Relaxed structures: Cu2InAlO4

Hydrostatic pressure was applied to Cu2InAlO4. The atoms and the lattice relaxed at each pressure.

Cu2InAlO4 (P2/m), relaxed in PBEsol+D3(BJ) (GPAW):
{"group": "P2/m", "cell": {"a": 5.359, "b": 3.03, "c": 5.973, "beta": 107.68}, "sites": [["Al", "1g", 0.5, 0, 0.5], ["Cu", "1a", 0, 0, 0], ["Cu", "1e", 0.5, 0.5, 0], ["In", "1f", 0, 0.5, 0.5], ["O", "2m", 0.1416, 0, 0.3205], ["O", "2n", 0.4184, 0.5, 0.6761]]}

Cu2InAlO4 (P2/m), relaxed in LDA (CP2K):
{"group": "P2/m", "cell": {"a": 5.368, "b": 3.033, "c": 5.936, "beta": 108.01}, "sites": [["Al", "1g", 0.5, 0, 0.5], ["Cu", "1a", 0, 0, 0], ["Cu", "1e", 0.5, 0.5, 0], ["In", "1f", 0, 0.5, 0.5], ["O", "2m", 0.1438, 0, 0.3209], ["O", "2n", 0.4199, 0.5, 0.6758]]}

Cu2InAlO4 (P2/m), at 1.5 GPa, relaxed in PBEsol (VASP):
{"group": "P2/m", "cell": {"a": 5.388, "b": 3.046, "c": 5.96, "beta": 107.91}, "sites": [["Al", "1g", 0.5, 0, 0.5], ["Cu", "1a", 0, 0, 0], ["Cu", "1e", 0.5, 0.5, 0], ["In", "1f", 0, 0.5, 0.5], ["O", "2m", 0.1426, 0, 0.3203], ["O", "2n", 0.4196, 0.5, 0.6765]]}

Cu2InAlO4 (P2/m), at 1.5 GPa, relaxed in LDA (CP2K):
{"group": "P2/m", "cell": {"a": 5.349, "b": 3.019, "c": 5.926, "beta": 107.92}, "sites": [["Al", "1g", 0.5, 0, 0.5], ["Cu", "1a", 0, 0, 0], ["Cu", "1e", 0.5, 0.5, 0], ["In", "1f", 0, 0.5, 0.5], ["O", "2m", 0.1441, 0, 0.3205], ["O", "2n", 0.4199, 0.5, 0.676]]}

Cu2InAlO4 (P2/m), at 3 GPa, relaxed in PBEsol (VASP):
{"group": "P2/m", "cell": {"a": 5.368, "b": 3.031, "c": 5.95, "beta": 107.82}, "sites": [["Al", "1g", 0.5, 0, 0.5], ["Cu", "1a", 0, 0, 0], ["Cu", "1e", 0.5, 0.5, 0], ["In", "1f", 0, 0.5, 0.5], ["O", "2m", 0.1429, 0, 0.3198], ["O", "2n", 0.4195, 0.5, 0.6766]]}

Cu2InAlO4 (P2/m), at 3 GPa, relaxed in LDA (CP2K):
{"group": "P2/m", "cell": {"a": 5.33, "b": 3.005, "c": 5.917, "beta": 107.83}, "sites": [["Al", "1g", 0.5, 0, 0.5], ["Cu", "1a", 0, 0, 0], ["Cu", "1e", 0.5, 0.5, 0], ["In", "1f", 0, 0.5, 0.5], ["O", "2m", 0.1445, 0, 0.32], ["O", "2n", 0.4199, 0.5, 0.6762]]}

Cu2InAlO4 (P2/m), at 4.5 GPa, relaxed in PBEsol (VASP):
{"group": "P2/m", "cell": {"a": 5.349, "b": 3.018, "c": 5.94, "beta": 107.73}, "sites": [["Al", "1g", 0.5, 0, 0.5], ["Cu", "1a", 0, 0, 0], ["Cu", "1e", 0.5, 0.5, 0], ["In", "1f", 0, 0.5, 0.5], ["O", "2m", 0.1432, 0, 0.3194], ["O", "2n", 0.4195, 0.5, 0.6768]]}

Cu2InAlO4 (P2/m), at 4.5 GPa, relaxed in PBEsol+D3(BJ) (GPAW):
{"group": "P2/m", "cell": {"a": 5.301, "b": 2.989, "c": 5.943, "beta": 107.36}, "sites": [["Al", "1g", 0.5, 0, 0.5], ["Cu", "1a", 0, 0, 0], ["Cu", "1e", 0.5, 0.5, 0], ["In", "1f", 0, 0.5, 0.5], ["O", "2m", 0.1426, 0, 0.319], ["O", "2n", 0.4179, 0.5, 0.6767]]}

Cu2InAlO4 (P2/m), at 4.5 GPa, relaxed in LDA (CP2K):
{"group": "P2/m", "cell": {"a": 5.312, "b": 2.991, "c": 5.905, "beta": 107.67}, "sites": [["Al", "1g", 0.5, 0, 0.5], ["Cu", "1a", 0, 0, 0], ["Cu", "1e", 0.5, 0.5, 0], ["In", "1f", 0, 0.5, 0.5], ["O", "2m", 0.1451, 0, 0.3195], ["O", "2n", 0.4194, 0.5, 0.6763]]}
